Relaxed structures: SnGeSi

The amount of Ga in SnGeSi was varied, by putting it in place of one Sn atom (next to 3 Ge and 1 Si) in cells of 24 and 12 atoms. In each cell the atoms and the lattice relaxed.

SnGeSi (P3m1), relaxed in PBEsol (GPAW):
{"group": "P3m1", "cell": {"a": 4.163, "c": 10.227}, "sites": [["Ge", "1b", "1/3", "2/3", 0.0125], ["Ge", "1b", "1/3", "2/3", 0.2532], ["Si", "1a", 0, 0, 0.6658], ["Si", "1c", "2/3", "1/3", 0.3229], ["Sn", "1a", 0, 0, 0.9185], ["Sn", "1c", "2/3", "1/3", 0.5771]]}

SnGeSi (P3m1), relaxed in LAK (VASP):
{"group": "P3m1", "cell": {"a": 4.238, "c": 10.419}, "sites": [["Ge", "1b", "1/3", "2/3", 0.0118], ["Ge", "1b", "1/3", "2/3", 0.2523], ["Si", "1a", 0, 0, 0.6656], ["Si", "1c", "2/3", "1/3", 0.3239], ["Sn", "1a", 0, 0, 0.9184], ["Sn", "1c", "2/3", "1/3", 0.578]]}

SnGeSi (P3m1), relaxed in LDA (CP2K):
{"group": "P3m1", "cell": {"a": 4.108, "c": 10.079}, "sites": [["Ge", "1b", "1/3", "2/3", 0.0119], ["Ge", "1b", "1/3", "2/3", 0.2523], ["Si", "1a", 0, 0, 0.666], ["Si", "1c", "2/3", "1/3", 0.323], ["Sn", "1a", 0, 0, 0.9193], ["Sn", "1c", "2/3", "1/3", 0.5775]]}

Ga substituting for Sn (next to 3 Ge and 1 Si) in SnGeSi (P3m1), 12.5% Ga, relaxed in r2SCAN (VASP):
{"group": "P3m1", "cell": {"a": 8.255, "c": 10.239}, "sites": [["Ga", "1a", 0, 0, 0.9151], ["Ge", "1c", "2/3", "1/3", 0.0127], ["Ge", "1c", "2/3", "1/3", 0.2529], ["Ge", "3d", 0.157, 0.3139, 0.0099], ["Ge", "3d", 0.1661, 0.3322, 0.2493], ["Si", "1a", 0, 0, 0.6799], ["Si", "1b", "1/3", "2/3", 0.3199], ["Si", "3d", 0.3321, 0.1661, 0.3242], ["Si", "3d", 0.5002, 0.0004, 0.667], ["Sn", "1b", "1/3", "2/3", 0.5747], ["Sn", "3d", 0.0054, 0.5027, 0.9192], ["Sn", "3d", 0.3287, 0.1643, 0.5786]]}

Ga substituting for Sn (next to 3 Ge and 1 Si) in SnGeSi (P3m1), 12.5% Ga, relaxed in PBE (Quantum ESPRESSO):
{"group": "P3m1", "cell": {"a": 8.352, "c": 10.358}, "sites": [["Ga", "1a", 0, 0, 0.913], ["Ge", "1c", "2/3", "1/3", 0.0128], ["Ge", "1c", "2/3", "1/3", 0.2538], ["Ge", "3d", 0.1567, 0.3134, 0.0102], ["Ge", "3d", 0.1661, 0.3322, 0.2503], ["Si", "1a", 0, 0, 0.6782], ["Si", "1b", "1/3", "2/3", 0.3204], ["Si", "3d", 0.3322, 0.1661, 0.3246], ["Si", "3d", 0.5002, 0.0004, 0.6667], ["Sn", "1b", "1/3", "2/3", 0.5749], ["Sn", "3d", 0.0058, 0.5029, 0.9186], ["Sn", "3d", 0.3291, 0.1645, 0.5786]]}

Ga substituting for Sn (next to 3 Ge and 1 Si) in SnGeSi (P3m1), 12.5% Ga, relaxed in PBEsol (GPAW):
{"group": "P3m1", "cell": {"a": 8.248, "c": 10.219}, "sites": [["Ga", "1a", 0, 0, 0.9146], ["Ge", "1c", "2/3", "1/3", 0.0119], ["Ge", "1c", "2/3", "1/3", 0.253], ["Ge", "3d", 0.1572, 0.3143, 0.0098], ["Ge", "3d", 0.1662, 0.3325, 0.2501], ["Si", "1a", 0, 0, 0.6778], ["Si", "1b", "1/3", "2/3", 0.3206], ["Si", "3d", 0.3324, 0.1662, 0.3241], ["Si", "3d", 0.5002, 0.0005, 0.6671], ["Sn", "1b", "1/3", "2/3", 0.5751], ["Sn", "3d", 0.0058, 0.5029, 0.9195], ["Sn", "3d", 0.3292, 0.1646, 0.5783]]}

Ga substituting for Sn (next to 3 Ge and 1 Si) in SnGeSi (P3m1), 12.5% Ga, relaxed in LDA (CP2K):
{"group": "P3m1", "cell": {"a": 8.137, "c": 10.072}, "sites": [["Ga", "1a", 0, 0, 0.9151], ["Ge", "1c", "2/3", "1/3", 0.0119], ["Ge", "1c", "2/3", "1/3", 0.2526], ["Ge", "3d", 0.1572, 0.3144, 0.0093], ["Ge", "3d", 0.1662, 0.3324, 0.2492], ["Si", "1a", 0, 0, 0.6787], ["Si", "1b", "1/3", "2/3", 0.3205], ["Si", "3d", 0.3323, 0.1661, 0.3243], ["Si", "3d", 0.5003, 0.0005, 0.6672], ["Sn", "1b", "1/3", "2/3", 0.5754], ["Sn", "3d", 0.0052, 0.5026, 0.9199], ["Sn", "3d", 0.3291, 0.1646, 0.5787]]}

Ga substituting for Sn (next to 3 Ge and 1 Si) in SnGeSi (P3m1), 25% Ga, relaxed in r2SCAN (VASP):
12
Lattice="4.0986 0 0 -2.0493 3.5495 0 0 0 20.4409" pbc="T T T"
Ge 0 0 0.184
Ge 0 0 2.641
Si 0 2.366 3.387
Sn 0 2.366 5.997
Si 2.049 1.183 6.981
Ga 2.049 1.183 9.396
Ge 0 0 10.216
Ge 0 0 12.674
Si 0 2.366 13.431
Sn 0 2.366 16.039
Si 2.049 1.183 17.004
Sn 2.049 1.183 19.585

Ga substituting for Sn (next to 3 Ge and 1 Si) in SnGeSi (P3m1), 25% Ga, relaxed in PBE (Quantum ESPRESSO):
12
Lattice="4.1467 0 0 -2.0733 3.5911 0 0 0 20.6842" pbc="T T T"
Ge 0 0 0.188
Ge 0 0 2.682
Si 0 2.394 3.434
Sn 0 2.394 6.071
Si 2.073 1.197 7.058
Ga 2.073 1.197 9.502
Ge 0 0 10.338
Ge 0 0 12.831
Si 0 2.394 13.596
Sn 0 2.394 16.229
Si 2.073 1.197 17.199
Sn 2.073 1.197 19.806

Ga substituting for Sn (next to 3 Ge and 1 Si) in SnGeSi (P3m1), 25% Ga, relaxed in PBEsol (GPAW):
12
Lattice="4.0953 0 0 -2.0477 3.5467 0 0 0 20.4236" pbc="T T T"
Ge 0 0 0.179
Ge 0 0 2.64
Si 0 2.364 3.383
Sn 0 2.364 5.984
Si 2.048 1.182 6.967
Ga 2.048 1.182 9.4
Ge 0 0 10.21
Ge 0 0 12.67
Si 0 2.364 13.426
Sn 0 2.364 16.025
Si 2.048 1.182 16.988
Sn 2.048 1.182 19.563

Ga substituting for Sn (next to 3 Ge and 1 Si) in SnGeSi (P3m1), 25% Ga, relaxed in LAK (VASP):
12
Lattice="4.1715 0 0 -2.0858 3.6126 0 0 0 20.7797" pbc="T T T"
Ge 0 0 0.175
Ge 0 0 2.68
Si 0 2.408 3.437
Sn 0 2.408 6.092
Si 2.086 1.204 7.06
Ga 2.086 1.204 9.512
Ge 0 0 10.408
Ge 0 0 12.913
Si 0 2.408 13.684
Sn 0 2.408 16.329
Si 2.086 1.204 17.287
Sn 2.086 1.204 19.907

Ga substituting for Sn (next to 3 Ge and 1 Si) in SnGeSi (P3m1), 25% Ga, relaxed in LDA (CP2K):
12
Lattice="4.0415 0 0 -2.0208 3.5001 0 0 0 20.1205" pbc="T T T"
Ge 0 0 0.169
Ge 0 0 2.591
Si 0 2.333 3.328
Sn 0 2.333 5.895
Si 2.021 1.167 6.863
Ga 2.021 1.167 9.254
Ge 0 0 10.06
Ge 0 0 12.482
Si 0 2.333 13.231
Sn 0 2.333 15.797
Si 2.021 1.167 16.74
Sn 2.021 1.167 19.284
